MgTiAu4 (P4/mmm)

The starting structure is a calculated one from the Alexandria database (agm005872050).

We optimised the atoms and lattice with plane-wave r2SCAN in our DFT code, keeping the symmetry. We then ran the hybrid HSE06 (our DFT code) on the result. For comparison we relaxed it with PBEsol (our DFT code) and the machine-learned potential PET-OMAD-S.

Computing times, on virtual CPUs of a shared Intel Xeon server
Method | k-points | One run
r2SCAN (our DFT code) | 11×11×5 | 1.6 min on 1 CPU
r2SCAN (VASP) | 11×11×5 | not given
PBEsol (our DFT code) | 11×11×5 | 66 s on 1 CPU
r2SCAN+SOC (our DFT code) | 11×11×5 | 83 s on 2 CPUs
MGGAC (VASP) | 11×11×5 | not given
HSE06 (our DFT code) | 10×10×5 | 54 s on 8 CPUs
HSE12 (our DFT code) | 10×10×5 | 61 s on 8 CPUs
PET-OMAD-S | n/a | under 1 s on 1 CPU
One run is the wall time to compute the 6-atom cell from scratch, at fixed geometry with those k-points, plus any analysis of its bands, orbitals and charges, which differs between methods.

HSE06 tends to make a metal's bands too wide and its moments too large, so a GGA is often nearer to measurement. The density of states is a broadened average over interpolated bands, and can be 20% or more from the value at the Fermi level itself.

Property | r2SCAN | HSE06 | PBEsol | PET-OMAD-S
Formation energy (eV/atom) | −0.456 | n/a | −0.455 | −0.473
Volume per atom (Å³) | 17.13 | n/a | 16.78 | 16.72
Bulk modulus (GPa) | n/a | n/a | 143 | 135
Density of states at E_F (states/eV per atom) | 0.60 | 0.41 | 0.73 | n/a
Shear modulus (GPa) | n/a | n/a | 28 | 32
Highest phonon at Γ (cm⁻¹) | n/a | n/a | 252 | 247

It has no band gap in r2SCAN. It has none in HSE06 or HSE12 either. The force field EAM has no result, as its cell changes shape by over a third as it relaxes.

At 0 K, PBEsol finds no imaginary vibration at the zone centre, though PET-OMAD-S finds a vibration that is very soft or unstable.

The crystal is tetragonal (P4/mmm). Its primitive cell in JSON:
{"lattice_angstrom": [[3.4182, 0.0, 0.0], [0.0, 3.4182, 0.0], [0.0, 0.0, 8.7989]], "species": ["Mg", "Ti", "Au", "Au", "Au", "Au"], "fractional": [[0.0, 0.0, 0.0], [0.5, 0.5, 0.5], [0.0, 0.0, 0.3422], [0.0, 0.0, 0.6578], [0.5, 0.5, 0.1628], [0.5, 0.5, 0.8372]]}